Relaxed structures: Li2TaNbO6

Shear strain was applied to Li2TaNbO6 between [11-20] and [0001]. The strain is the decrease of the right angle between them, in hundredths of a radian. Only the atoms relaxed in the strained cells.

Li2TaNbO6 (R3), +0.75% shear strain between [11-20] and [0001], relaxed in PBE (Quantum ESPRESSO):
10
Lattice="2.5759 -4.6428 -1.4973 -0.0174 -4.6526 2.9946 -2.6108 -4.6623 -1.4973" pbc="T T T"
O -0.663 -7.926 -1.538
Ta 2.568 -4.656 -1.501
O 0.92 -5.593 -1.283
O -1.597 -5.599 -0.167
Li -0.042 -10.903 0
Nb -0.035 -7.004 0.003
Li -0.017 -3.989 0.001
O 1.624 -7.921 0.217
O -1.041 -7.934 1.316
O 0.624 -5.598 1.453

Li2TaNbO6 (R3), +1.5% shear strain between [11-20] and [0001], relaxed in PBE (Quantum ESPRESSO):
10
Lattice="2.5585 -4.6331 -1.4973 -0.0349 -4.6526 2.9946 -2.6283 -4.672 -1.4973" pbc="T T T"
O -0.691 -7.925 -1.538
O 0.903 -5.588 -1.283
O -1.615 -5.601 -0.164
Li -0.084 -10.904 0
Nb -0.069 -7.004 0.007
Li -0.034 -3.99 0.002
O 1.599 -7.914 0.216
O -1.067 -7.941 1.313
Ta 2.508 -9.299 1.491
O 0.606 -5.599 1.454

Li2TaNbO6 (R3), +2.25% shear strain between [11-20] and [0001], relaxed in PBE (Quantum ESPRESSO):
10
Lattice="2.5411 -4.6234 -1.4973 -0.0523 -4.6526 2.9946 -2.6457 -4.6817 -1.4973" pbc="T T T"
O -0.718 -7.923 -1.539
O 0.886 -5.583 -1.283
O -1.633 -5.604 -0.161
Li -0.126 -10.905 0.001
Nb -0.103 -7.005 0.01
Li -0.051 -3.991 0.002
O 1.574 -7.907 0.215
O -1.094 -7.948 1.311
Ta 2.465 -9.29 1.487
O 0.586 -5.6 1.454
